Crystal record: Mo8Cr (I4/mmm)

The starting structure is a calculated one from the Alexandria database (agm005548643).

The geometry is from r2SCAN (our DFT code, 500 eV cutoff) under symmetry constraints. Values from the hybrid HSE06 (our DFT code), PBEsol (our DFT code) and the machine-learned potential PET-OMat-S follow a separate relaxation.

Computing times, on virtual CPUs of a shared Intel Xeon server
Method | k-points | One run
r2SCAN (our DFT code) | 10×10×10 | 89 s on 2 CPUs
r2SCAN (VASP) | 10×10×10 | not given
PBEsol (our DFT code) | 10×10×10 | 94 s on 1 CPU
r2SCAN-L (VASP) | 10×10×10 | not given
r2SCAN+rVV10 (our DFT code) | 10×10×10 | 90 s on 1 CPU
HISS (our DFT code) | 10×10×10 | 68 s on 16 CPUs
HSE06 (our DFT code) | 10×10×10 | 68 s on 16 CPUs
PET-OMat-S | n/a | under 1 s on 1 CPU
One run is the wall time to compute the 9-atom cell from scratch, at fixed geometry with those k-points, plus any analysis of its bands, orbitals and charges, which differs between methods.

The properties listed below are for a state with no moment on Cr. HSE06 tends to make a metal's bands too wide and its moments too large, so a GGA is often nearer to measurement. The density of states is a broadened average over interpolated bands, and can be 20% or more from the value at the Fermi level itself.

The crystal is tetragonal (I4/mmm). Its primitive cell in extended XYZ format, in Å:
9
Lattice="0 0 -3.1249 4.6783 -4.6783 -1.5625 -4.6783 -4.6783 1.5625" pbc="T T T"
Cr 0 0 0
Mo -1.53 -1.53 -1.562
Mo -3.148 -3.148 0
Mo 1.53 -1.53 -1.562
Mo 3.148 -3.148 -3.125
Mo -1.581 -4.678 -1.562
Mo 1.581 -4.678 -1.562
Mo 0 -6.259 0
Mo 0 -3.097 0

Property | r2SCAN | HSE06 | PBEsol | PET-OMat-S
Formation energy (eV/atom) | 0.060 | 0.149 | 0.029 | 0.034
Volume per atom (Å³) | 15.20 | 14.98 | 14.90 | 15.36
Bulk modulus (GPa) | n/a | n/a | n/a | 243
Density of states within 0.4 eV of E_F (states/eV per atom) | 0.63 | 0.47 | 0.70 | n/a

It has no band gap in r2SCAN, and the states at the Fermi level are mainly Mo d. It has none in HISS or HSE06 either.

At 0 K, PET-OMat-S finds no imaginary vibration in a supercell of 18 atoms. In r2SCAN it is unstable against its elements.